Computed properties of K2HfTaO6 (P4/mmm)

K2HfTaO6 was modelled from K2HfTaO6 (Fm-3m) by rearranging the Hf and Ta atoms into a pattern of space group P4/mmm.

Method
The geometry is from PBEsol (VASP, 520 eV cutoff) under symmetry constraints. Values from the machine-learned potential MACE-MPA-0, MS-PBEl (VASP) and LDA (Quantum ESPRESSO) follow a separate relaxation.

Computing times, on virtual CPUs of a shared Intel Xeon server
Method | k-points | One run
PBEsol (VASP) | 5×5×7 | not given
LDA (Quantum ESPRESSO) | 5×5×7 | 84 s on 6 CPUs
r2SCAN (VASP) | 5×5×7 | not given
MS-PBEl (VASP) | 5×5×7 | not given
MACE-MPA-0 | n/a | under 1 s on 1 CPU
One run is the wall time to compute the 10-atom cell from scratch, at fixed geometry with those k-points, plus any analysis of its bands, orbitals and charges, which differs between methods.

MS-PBEl is a meta-GGA “made simple”, meant for molecules on metals. The density of states is a broadened average over interpolated bands, and can be 20% or more from the value at the Fermi level itself.

Structure
Tetragonal, P4/mmm (No. 123), with a = 5.743 Å, c = 4.059 Å
O 1a (0, 0, 0), 1c (1/2, 1/2, 0), 4k (0.257, 0.257, 1/2)
K 2f (0, 1/2, 0)
Hf 1b (0, 0, 1/2)
Ta 1d (1/2, 1/2, 1/2)

Properties
Property | PBEsol | MACE-MPA-0 | MS-PBEl | LDA
Formation energy (eV/atom) | −2.698 | −2.761 | −2.522 | n/a
Volume per atom (Å³) | 13.39 | 13.85 | 13.71 | 13.05
Bulk modulus (GPa) | 172 | 149 | n/a | n/a
Density of states at E_F (states/eV per atom) | 0.54 | n/a | 0.55 | 0.53
Shear modulus (GPa) | 100 | 82 | n/a | n/a
Debye temperature from elasticity (K) | 541 | 493 | n/a | n/a
Highest phonon at Γ (cm⁻¹) | 807 | 730 | n/a | n/a

It has no band gap in PBEsol, and the states at the Fermi level are mainly O p. The hybrid HSE06 in the program VASP has no result, as it failed a test of convergence.

Stability
At 0 K, PBEsol finds no imaginary vibration at the zone centre, though MACE-MPA-0 finds it unstable, with imaginary vibration at the zone centre (down to 57i cm⁻¹).